Sr2Mn3Au6 (C2/c)

The starting structure is that of Sr2Au6Zn3 (R-3c), with Zn replaced by Mn.

Method
VASP relaxed the atoms and the lattice in PBE, with PBE PAW potentials (Mn_pv, Sr_sv, Au), a 520 eV cutoff, Gaussian smearing of 0.1 eV and 4×4×4 k-points along the computed cell's own vectors. The spins are collinear and spin–orbit coupling is left out, so no moment has an orbital part. An atom's moment is the part within a sphere round it, so the atoms' moments needn't add up to the cell's. In a test, such moments on V to Ni lay typically 0.2 to 0.4 μB from measured ordered moments. In a test, a search of spin orders like the one below ended with antiparallel spins for three in four known antiferromagnets, and with parallel ones for seven in eight ferromagnets.

Computing times, on virtual CPUs of a shared Intel Xeon server
Method | k-points | Work | Runs | Total CPU time
PBE (VASP) | 4×4×4 | 1 cell of 22 atoms, relaxed | 7 | 16 h
A total includes any relaxation, mostly from another method's geometry, and further runs for band edges, spin states, other properties or references, whose cells and meshes can differ.

The PBE formation energy is against the pure elements, each relaxed by the same method, and has no fitted corrections. In a test on known compounds, such values lay typically 0.05 eV per atom from measured enthalpies, and over 0.18 in one case of ten. It doesn't show whether the crystal is stable against other compounds.

Structure
The crystal is monoclinic (C2/c). Its 22-atom cell in fractional coordinates:
a, b, c = 8.826, 8.868, 8.868 Å; α, β, γ = 57.56°, 58.02°, 58.02°
Mn 0.5643 0.7548 0.9303
Mn 0.9357 0.5697 0.7452
Mn 0.75 0.9118 0.5882
Mn 0.4357 0.2452 0.0697
Mn 0.0643 0.4303 0.2548
Mn 0.25 0.0882 0.4118
Sr 0.9083 0.9084 0.9068
Sr 0.4083 0.4068 0.4084
Sr 0.0917 0.0916 0.0932
Sr 0.5917 0.5932 0.5916
Au 0.484 0.8625 0.2025
Au 0.2026 0.4786 0.867
Au 0.8574 0.1985 0.4806
Au 0.7026 0.367 0.9786
Au 0.984 0.7025 0.3625
Au 0.3574 0.9806 0.6985
Au 0.516 0.1375 0.7975
Au 0.7974 0.5214 0.133
Au 0.1426 0.8015 0.5194
Au 0.2974 0.633 0.0214
Au 0.016 0.2975 0.6375
Au 0.6426 0.0194 0.3015

Spin moments in μB, in the same order of atoms:
PBE: 3.69 3.69 −3.64 −3.69 −3.69 3.64 0.00 0.00 0.00 0.00 0.02 −0.01 −0.02 0.01 −0.02 0.02 −0.02 0.01 0.02 −0.01 0.02 −0.02

Results
Net spin moment of the 22-atom cell: PBE gives 0.00 μB
Formation energy: PBE gives −0.368 eV/atom
Volume: PBE gives 21.21 Å³ per atom

In PBE the state given has antiparallel spins that cancel, and no gap or one of under 0.1 eV. Its spins started with sizes of 4 μB on Mn. The crystal was first relaxed from a start with parallel spins, and two other patterns of signs were then tried at that geometry. The lower lay 26 meV per atom of Mn below the first state, so it was relaxed in its turn and is the one given. The first had parallel spins, with a net moment of 23.91 μB for this cell. An order that wasn't tried may lie lower. The relaxation kept the symmetry of the atoms and their starting spins. Any distortions of under 0.02 Å were then averaged out. The crystal started in the space group R-3c and ended in C2/c. That change may belong to this one state at 0 K, and need not be seen in a sample.